Crystal record: Sr2Zn2Al (Immm)

The starting structure is a calculated one from the Alexandria database (agm002252859).

PBEsol: plane-wave DFT (our DFT code), gave the structure
HSE06: hybrid DFT (our DFT code), relaxed for itself

Computing times, on virtual CPUs of a shared AMD EPYC server
Method | k-points | One run
PBEsol (our DFT code) | 10×10×10 | 39 s on 1 CPU
r2SCAN (our DFT code) | 10×10×10 | 74 s on 1 CPU
MS-B86bl (VASP) | 10×10×10 | not given
HSE06 (our DFT code) | 8×8×8 | 43 s on 6 CPUs
HSE12s (our DFT code) | 8×8×8 | 41 s on 6 CPUs
One run is the wall time to compute the 5-atom cell from scratch, at fixed geometry with those k-points, plus any analysis of its bands, orbitals and charges, which differs between methods.

The plasma energy is the unscreened one, from the bands' slopes on the Fermi surface, which was sampled on a fine grid of its own, and not on the k-mesh. It is not the plasmon's energy, which is shifted by transitions between bands. Among metals that have been measured, Drude fits to optical data mostly come within 10% of such values for simple and noble metals. They are up to about 40% lower for transition metals and their compounds, and lower still for strongly correlated ones. The mean over directions is a root mean square. The resistivity is only the part that phonons cause in a perfect, ordered crystal, by the Boltzmann equation with harmonic phonons and no thermal expansion. In tests, half of 74 compounds measured 1.1 to 2 times r2SCAN's value, or 1.2 to 2.1 times PBEsol's, in part from their defects. A quarter measured more, carbides often several times as much, and a few about a third less than was computed. The mean over directions is the inverse of the mean conductivity, and is near a polycrystal's value. HSE06 tends to make a metal's bands too wide and its moments too large, so a GGA is often nearer to measurement.

data_Sr2Zn2Al
_symmetry_space_group_name_H-M 'Immm'
_symmetry_Int_Tables_number 71
_cell_length_a 4.487
_cell_length_b 5.721
_cell_length_c 9.919
_cell_angle_alpha 90
_cell_angle_beta 90
_cell_angle_gamma 90
loop_
_atom_site_label
_atom_site_fract_x
_atom_site_fract_y
_atom_site_fract_z
Al1 0.5 0 0
Zn1 0 0.2453 0
Sr1 0 0 0.3087

Property | Method and value
Formation energy (eV/atom) | PBEsol gives −0.220, HSE06 gives −0.217
Volume per atom (Å³) | PBEsol gives 25.46, HSE06 gives 27.25
Resistivity from phonons at 300 K (mean over directions), in μΩ cm | PBEsol gives 38.1
Drude plasma energy (mean over directions), in eV | PBEsol gives 4.21

It has no band gap in PBEsol. It has none in HSE06 or HSE12s either.

At 0 K, PBEsol finds no imaginary vibration in a supercell of 320 atoms, though r2SCAN in our DFT code finds an imaginary vibration in a supercell of 320 atoms, which may only come from too few k-points.